Relaxed structures: LiGaSnSe4

The Li and Ga atoms of LiGaSnSe4 were arranged in different patterns on the sites that they share. All patterns used one cell of 14 atoms with 4 of these sites, and the atoms and the lattice relaxed.

LiGaSnSe4 (C2), relaxed in HSE06 (VASP):
{"group": "C2", "cell": {"a": 8.351, "b": 10.792, "c": 5.905, "beta": 134.99}, "sites": [["Ga", "2a", 0, 0.4999, 0], ["Li", "2a", 0, 0.0002, 0], ["Se", "4c", 0.2292, 0.3728, 0.9817], ["Se", "4c", 0.2476, 0.6271, 0.4766], ["Sn", "2b", 0, 0.75, 0.5]]}

LiGaSnSe4 (C2), relaxed in PBEsol (GPAW):
{"group": "C2", "cell": {"a": 8.196, "b": 10.77, "c": 5.799, "beta": 134.96}, "sites": [["Ga", "2a", 0, 0.5, 0], ["Li", "2a", 0, 0.0001, 0], ["Se", "4c", 0.2213, 0.6305, 0.4804], ["Se", "4c", 0.241, 0.8694, 0.9627], ["Sn", "2b", 0, 0.25, 0.5]]}

LiGaSnSe4 (C2), relaxed in r2SCAN (VASP):
{"group": "C2", "cell": {"a": 8.315, "b": 10.798, "c": 5.879, "beta": 134.96}, "sites": [["Ga", "2a", 0, 0.5003, 0], ["Li", "2a", 0, 0.9994, 0], ["Se", "4c", 0.2269, 0.6275, 0.9762], ["Se", "4c", 0.2496, 0.8726, 0.5232], ["Sn", "2b", 0, 0.25, 0.5]]}

LiGaSnSe4 (Ama2), relaxed in PBEsol (GPAW):
{"group": "Ama2", "cell": {"a": 7.936, "b": 8.072, "c": 11.182}, "sites": [["Ga", "4a", 0, 0, 0.4957], ["Li", "4a", 0, 0, 0.0025], ["Se", "4b", 0.25, 0.0423, 0.1229], ["Se", "4b", 0.25, 0.4966, 0.1347], ["Se", "8c", 0.0177, 0.2441, 0.3738], ["Sn", "4b", 0.25, 0.2928, 0.7466]]}

LiGaSnSe4 (Ama2), relaxed in r2SCAN (VASP):
{"group": "Ama2", "cell": {"a": 8.019, "b": 8.233, "c": 11.189}, "sites": [["Ga", "4a", 0, 0, 0.4961], ["Li", "4a", 0, 0, 0.0001], ["Se", "4b", 0.25, 0.003, 0.6331], ["Se", "4b", 0.25, 0.033, 0.1198], ["Se", "8c", 0.0117, 0.2406, 0.3771], ["Sn", "4b", 0.25, 0.2928, 0.7466]]}

LiGaSnSe4 (Aem2), relaxed in PBEsol (GPAW):
{"group": "Aem2", "cell": {"a": 8.172, "b": 7.916, "c": 11.096}, "sites": [["Ga", "4b", 0.5, 0, 0.0112], ["Li", "4a", 0, 0, 0.4926], ["Se", "4c", 0.0185, 0.25, 0.3583], ["Se", "4c", 0.4763, 0.25, 0.3749], ["Se", "8d", 0.2572, 0.0259, 0.1308], ["Sn", "4c", 0.2447, 0.25, 0.7515]]}

LiGaSnSe4 (Aem2), relaxed in r2SCAN (VASP):
{"group": "Aem2", "cell": {"a": 8.308, "b": 8.026, "c": 11.153}, "sites": [["Ga", "4b", 0.5, 0, 0.0126], ["Li", "4a", 0, 0, 0.4908], ["Se", "4c", 0.009, 0.25, 0.3606], ["Se", "4c", 0.4826, 0.25, 0.3791], ["Se", "8d", 0.2593, 0.0181, 0.1275], ["Sn", "4c", 0.2468, 0.25, 0.7518]]}
